Crystal record: Ta4V4Al3Sn (P2/m)

This crystal was modelled from TaVGa (Imma) by replacing Ga by Sn, then replacing 75% of the Sn by Al in an ordered pattern.

Method
The DFT code relaxed the cell in r2SCAN, with the DFT code's soft PAW datasets, plane waves to 500 eV, Gaussian smearing of 0.1 eV. A copy was also relaxed with PBEsol and the machine-learned potential MACE-MPA-0.

Computing times, on virtual CPUs of a shared AMD EPYC server
Method | k-points | One run
r2SCAN | 6×6×5 | 2.1 min on 1 CPU
PBEsol | 6×6×5 | 91 s on 1 CPU
r2SCAN+D3(BJ) | 6×6×5 | 90 s on 1 CPU
MACE-MPA-0 | n/a | under 1 s on 1 CPU
One run is the wall time to compute the 12-atom cell from scratch, at fixed geometry with those k-points, plus any analysis of its bands, orbitals and charges, which differs between methods.

The density of states is a broadened average over interpolated bands, and can be 20% or more from the value at the Fermi level itself.

Properties
Property | r2SCAN | PBEsol | MACE-MPA-0
Formation energy (eV/atom) | −0.173 | −0.130 | −0.149
Volume per atom (Å³) | 15.86 | 15.60 | 16.38
Bulk modulus (GPa) | n/a | 182 | 115
Density of states within 0.4 eV of E_F (states/eV per atom) | 0.75 | 0.83 | n/a
Shear modulus (GPa) | n/a | 100 | 77
Debye temperature from elasticity (K) | n/a | 419 | 370

It has no band gap in r2SCAN, and the states at the Fermi level are mainly V d and Ta d.

Stability
At 0 K, r2SCAN finds no imaginary vibration at the zone centre. Its r2SCAN energy of mixing from TaVSn and TaVAl in the Imma structure is −14 meV/atom.

Structure
The crystal is monoclinic (P2/m). Its primitive cell in POSCAR format:
Ta4V4Al3Sn
1.0
0 0 -5.018
-5.1672 0.0224 0
-0.0279 7.3408 0
V Al Sn Ta
4 3 1 4
Direct
0.754 0.2421 0.2462
0.246 0.7579 0.7538
0.754 0.7579 0.7538
0.246 0.2421 0.2462
0 0.5 0
0.5 0 0.5
0 0 0
0.5 0.5 0.5
0.5 0.7525 0.1194
0 0.2415 0.6314
0 0.7585 0.3686
0.5 0.2475 0.8806